Trigonal K2CdPb3 from first principles

K2CdPb3 was derived from KBi2 (Fd-3m) by replacing Bi by Pb, then replacing 25% of the Pb by P in an ordered pattern, then replacing P by Cd.

How was it computed?
Structure relaxed by r2SCAN in the program VASP. Relaxed separately: PBE (VASP) and the machine-learned potential MACE-MPA-0.

Computing times, on virtual CPUs of a shared server
Method | k-points | One run
r2SCAN (VASP) | 7×7×7 | 3.1 min on 6 CPUs
PBE (VASP) | 7×7×7 | 2.5 min on 1 CPU
LAK (VASP) | 7×7×7 | 17 min on 1 CPU
MACE-MPA-0 | n/a | under 1 s on 1 CPU
One run is the wall time to compute the 6-atom cell from scratch, at fixed geometry with those k-points, plus any analysis of its bands, orbitals and charges, which differs between methods.

The density of states is a broadened average over interpolated bands, and can be 20% or more from the value at the Fermi level itself. In a related crystal, the density of states at E_F still moved on a denser k-mesh.

Where are the atoms?
Trigonal, R-3m (No. 166, hexagonal axes), with a = 6.723 Å, c = 15.376 Å
K 6c (0, 0, 0.3762)
Cd 3a (0, 0, 0)
Pb 9d (0, 1/2, 1/2)

What does the calculation predict?
Method | Formation energy (eV/atom) | Volume per atom (Å³) | Bulk modulus (GPa) | Density of states at E_F (states/eV per atom)
r2SCAN | −0.192 | 33.44 | n/a | 0.75
PBE | −0.125 | 35.02 | n/a | 0.78
MACE-MPA-0 | −0.153 | 34.93 | 21 | n/a

It has no band gap in r2SCAN, and the states at the Fermi level are mainly Pb p.

What is known of its stability?
At 0 K, MACE-MPA-0 finds no imaginary vibration in a supercell of 48 atoms.